Relaxed structures: Sc4AgAl3

One point defect at a time was put into Sc4AgAl3: Al vacancy (site 1 of 2); Ag-on-Al antisite (site 1 of 2); Sc vacancy (next to 2 Ag and 6 Al). The perfect cell has 32 atoms. Its lattice was held, and the atoms relaxed.

Sc4AgAl3 (Pmmm), relaxed in PBEsol:
{"group": "Pmmm", "cell": {"a": 3.374, "b": 4.744, "c": 9.508}, "sites": [["Ag", "1f", 0.5, 0.5, 0], ["Al", "1h", 0.5, 0.5, 0.5], ["Al", "2s", 0.5, 0, 0.2506], ["Sc", "1a", 0, 0, 0], ["Sc", "1c", 0, 0, 0.5], ["Sc", "2r", 0, 0.5, 0.2509]]}

A neutral Al vacancy (site 1 of 2) in Sc4AgAl3 (Pmmm), 32-atom cell, relaxed in r2SCAN:
{"group": "Fmmm", "cell": {"a": 9.571, "b": 13.608, "c": 19.18}, "sites": [["Ag", "8c", 0, 0.25, 0.25], ["Ag", "8i", 0, 0, 0.2476], ["Al", "4b", 0, 0, 0.5], ["Al", "8h", 0, 0.2453, 0.5], ["Al", "16j", 0.25, 0.25, 0.123], ["Al", "16n", 0.2496, 0, 0.3754], ["Sc", "16k", 0.25, 0.1258, 0.25], ["Sc", "16m", 0, 0.1214, 0.1209], ["Sc", "16m", 0, 0.1253, 0.3745], ["Sc", "16o", 0.2381, 0.1203, 0]]}

A neutral Al vacancy (site 1 of 2) in Sc4AgAl3 (Pmmm), 32-atom cell, relaxed in PBEsol:
{"group": "Fmmm", "cell": {"a": 9.489, "b": 13.498, "c": 19.016}, "sites": [["Ag", "8c", 0, 0.25, 0.25], ["Ag", "8i", 0, 0, 0.2479], ["Al", "4b", 0, 0, 0.5], ["Al", "8h", 0, 0.2445, 0.5], ["Al", "16j", 0.25, 0.25, 0.1228], ["Al", "16n", 0.2489, 0, 0.3751], ["Sc", "16k", 0.25, 0.1261, 0.25], ["Sc", "16m", 0, 0.121, 0.1205], ["Sc", "16m", 0, 0.1254, 0.3744], ["Sc", "16o", 0.2371, 0.1198, 0]]}

A neutral Ag-on-Al antisite (site 1 of 2) in Sc4AgAl3 (Pmmm), 32-atom cell, relaxed in r2SCAN:
{"group": "Fmmm", "cell": {"a": 9.571, "b": 13.608, "c": 19.18}, "sites": [["Ag", "4a", 0, 0, 0], ["Ag", "8c", 0, 0.25, 0.25], ["Ag", "8i", 0, 0, 0.2515], ["Al", "4b", 0, 0, 0.5], ["Al", "8h", 0, 0.2493, 0], ["Al", "16j", 0.25, 0.25, 0.1245], ["Al", "16n", 0.2494, 0, 0.3758], ["Sc", "16k", 0.25, 0.125, 0.25], ["Sc", "16m", 0, 0.1243, 0.1251], ["Sc", "16m", 0, 0.1257, 0.3753], ["Sc", "16o", 0.2491, 0.1249, 0]]}

A neutral Ag-on-Al antisite (site 1 of 2) in Sc4AgAl3 (Pmmm), 32-atom cell, relaxed in PBEsol:
{"group": "Fmmm", "cell": {"a": 9.489, "b": 13.498, "c": 19.016}, "sites": [["Ag", "4a", 0, 0, 0], ["Ag", "8c", 0, 0.25, 0.25], ["Ag", "8i", 0, 0, 0.2518], ["Al", "4b", 0, 0, 0.5], ["Al", "8h", 0, 0.2491, 0], ["Al", "16j", 0.25, 0.25, 0.1246], ["Al", "16n", 0.2494, 0, 0.3757], ["Sc", "16k", 0.25, 0.125, 0.25], ["Sc", "16m", 0, 0.1244, 0.1252], ["Sc", "16m", 0, 0.1257, 0.3754], ["Sc", "16o", 0.2492, 0.1249, 0]]}

A neutral Sc vacancy (next to 2 Ag and 6 Al) in Sc4AgAl3 (Pmmm), 32-atom cell, relaxed in r2SCAN:
{"group": "Fmm2", "cell": {"a": 9.571, "b": 13.608, "c": 19.18}, "sites": [["Ag", "8c", 0, 0.1156, 0.732], ["Ag", "8c", 0, 0.1205, 0.2592], ["Al", "8c", 0, 0.1176, 0.5141], ["Al", "8c", 0, 0.1223, 0.9952], ["Al", "16e", 0.2127, 0.1089, 0.6243], ["Al", "16e", 0.2487, 0.1323, 0.3754], ["Sc", "4a", 0, 0, 0.1241], ["Sc", "4a", 0, 0, 0.384], ["Sc", "4a", 0, 0, 0.867], ["Sc", "8b", 0.25, 0.25, 0.0074], ["Sc", "8b", 0.25, 0.25, 0.2437], ["Sc", "8c", 0, 0.2319, 0.1253], ["Sc", "8c", 0, 0.249, 0.8752], ["Sc", "8d", 0.2461, 0, 0.2542], ["Sc", "8d", 0.2465, 0, 0.9947]]}

A neutral Sc vacancy (next to 2 Ag and 6 Al) in Sc4AgAl3 (Pmmm), 32-atom cell, relaxed in PBEsol:
{"group": "Fmm2", "cell": {"a": 9.489, "b": 13.498, "c": 19.016}, "sites": [["Ag", "8c", 0, 0.1158, 0.7323], ["Ag", "8c", 0, 0.1204, 0.2591], ["Al", "8c", 0, 0.118, 0.5134], ["Al", "8c", 0, 0.1224, 0.9952], ["Al", "16e", 0.2127, 0.1094, 0.6244], ["Al", "16e", 0.2485, 0.1317, 0.3755], ["Sc", "4a", 0, 0, 0.1241], ["Sc", "4a", 0, 0, 0.3838], ["Sc", "4a", 0, 0, 0.8671], ["Sc", "8b", 0.25, 0.25, 0.0072], ["Sc", "8b", 0.25, 0.25, 0.2442], ["Sc", "8c", 0, 0.2317, 0.1252], ["Sc", "8c", 0, 0.2487, 0.875], ["Sc", "8d", 0.2465, 0, 0.2539], ["Sc", "8d", 0.2466, 0, 0.995]]}
